Relaxed structures: SrMg2F6

In SrMg2F6, every Mg atom was replaced by Ca or Cd. Each began in the structure of SrMg2F6, and the atoms and the lattice relaxed within its symmetry.

SrMg2F6 (P-31m), relaxed in r2SCAN (our DFT code):
{"group": "P-31m", "cell": {"a": 5.228, "c": 5.181}, "sites": [["F", "6k", 0, 0.3681, 0.2904], ["Mg", "2d", "1/3", "2/3", 0.5], ["Sr", "1a", 0, 0, 0]]}

SrMg2F6 (P-31m), relaxed in LDA (our DFT code):
{"group": "P-31m", "cell": {"a": 5.154, "c": 5.062}, "sites": [["F", "6k", 0, 0.3673, 0.288], ["Mg", "2d", "1/3", "2/3", 0.5], ["Sr", "1a", 0, 0, 0]]}

SrMg2F6 (P-31m), relaxed in vdW-DF3-opt2 (Quantum ESPRESSO):
{"group": "P-31m", "cell": {"a": 5.267, "c": 5.152}, "sites": [["F", "6k", 0, 0.3674, 0.2883], ["Mg", "2d", "1/3", "2/3", 0.5], ["Sr", "1a", 0, 0, 0]]}

SrMg2F6 (P-31m), relaxed in r2SCAN+D3(BJ) (our DFT code):
{"group": "P-31m", "cell": {"a": 5.213, "c": 5.154}, "sites": [["F", "6k", 0, 0.3685, 0.2894], ["Mg", "2d", "1/3", "2/3", 0.5], ["Sr", "1a", 0, 0, 0]]}

SrMg2F6 (P-31m), relaxed in vdW-DF-cx (SIESTA):
{"group": "P-31m", "cell": {"a": 5.31, "c": 5.133}, "sites": [["F", "6k", 0, 0.3675, 0.2857], ["Mg", "2d", "1/3", "2/3", 0.5], ["Sr", "1a", 0, 0, 0]]}

SrCa2F6 (P-31m), relaxed in PBEsol (VASP):
{"group": "P-31m", "cell": {"a": 5.931, "c": 4.927}, "sites": [["Ca", "2d", "1/3", "2/3", 0.5], ["F", "6k", 0, 0.3432, 0.2715], ["Sr", "1a", 0, 0, 0]]}

SrCa2F6 (P-31m), relaxed in LDA (our DFT code):
{"group": "P-31m", "cell": {"a": 5.857, "c": 4.76}, "sites": [["Ca", "2d", "1/3", "2/3", 0.5], ["F", "6k", 0, 0.344, 0.2697], ["Sr", "1a", 0, 0, 0]]}

SrCa2F6 (P-31m), relaxed in vdW-DF3-opt2 (Quantum ESPRESSO):
{"group": "P-31m", "cell": {"a": 5.956, "c": 4.92}, "sites": [["Ca", "2d", "1/3", "2/3", 0.5], ["F", "6k", 0, 0.3441, 0.2701], ["Sr", "1a", 0, 0, 0]]}

SrCa2F6 (P-31m), relaxed in r2SCAN+D3(BJ) (our DFT code):
{"group": "P-31m", "cell": {"a": 5.95, "c": 4.868}, "sites": [["Ca", "2d", "1/3", "2/3", 0.5], ["F", "6k", 0, 0.3443, 0.2702], ["Sr", "1a", 0, 0, 0]]}

SrCa2F6 (P-31m), relaxed in vdW-DF-cx (SIESTA):
{"group": "P-31m", "cell": {"a": 5.999, "c": 4.787}, "sites": [["Ca", "2d", "1/3", "2/3", 0.5], ["F", "6k", 0, 0.3458, 0.2669], ["Sr", "1a", 0, 0, 0]]}

SrCd2F6 (P-31m), relaxed in r2SCAN (our DFT code):
{"group": "P-31m", "cell": {"a": 5.825, "c": 5.083}, "sites": [["Cd", "2d", "1/3", "2/3", 0.5], ["F", "6k", 0, 0.345, 0.2718], ["Sr", "1a", 0, 0, 0]]}

SrCd2F6 (P-31m), relaxed in PBEsol (VASP):
{"group": "P-31m", "cell": {"a": 5.821, "c": 5.092}, "sites": [["Cd", "2d", "1/3", "2/3", 0.5], ["F", "6k", 0, 0.3437, 0.2709], ["Sr", "1a", 0, 0, 0]]}

SrCd2F6 (P-31m), relaxed in LDA (our DFT code):
{"group": "P-31m", "cell": {"a": 5.742, "c": 4.928}, "sites": [["Cd", "2d", "1/3", "2/3", 0.5], ["F", "6k", 0, 0.3448, 0.2693], ["Sr", "1a", 0, 0, 0]]}

SrCd2F6 (P-31m), relaxed in vdW-DF3-opt2 (Quantum ESPRESSO):
{"group": "P-31m", "cell": {"a": 5.883, "c": 5.019}, "sites": [["Cd", "2d", "1/3", "2/3", 0.5], ["F", "6k", 0, 0.3442, 0.2687], ["Sr", "1a", 0, 0, 0]]}

SrCd2F6 (P-31m), relaxed in r2SCAN+D3(BJ) (our DFT code):
{"group": "P-31m", "cell": {"a": 5.825, "c": 5.023}, "sites": [["Cd", "2d", "1/3", "2/3", 0.5], ["F", "6k", 0, 0.3456, 0.2703], ["Sr", "1a", 0, 0, 0]]}

SrCd2F6 (P-31m), relaxed in vdW-DF-cx (SIESTA):
{"group": "P-31m", "cell": {"a": 5.902, "c": 4.831}, "sites": [["Cd", "2d", "1/3", "2/3", 0.5], ["F", "6k", 0, 0.3473, 0.2646], ["Sr", "1a", 0, 0, 0]]}
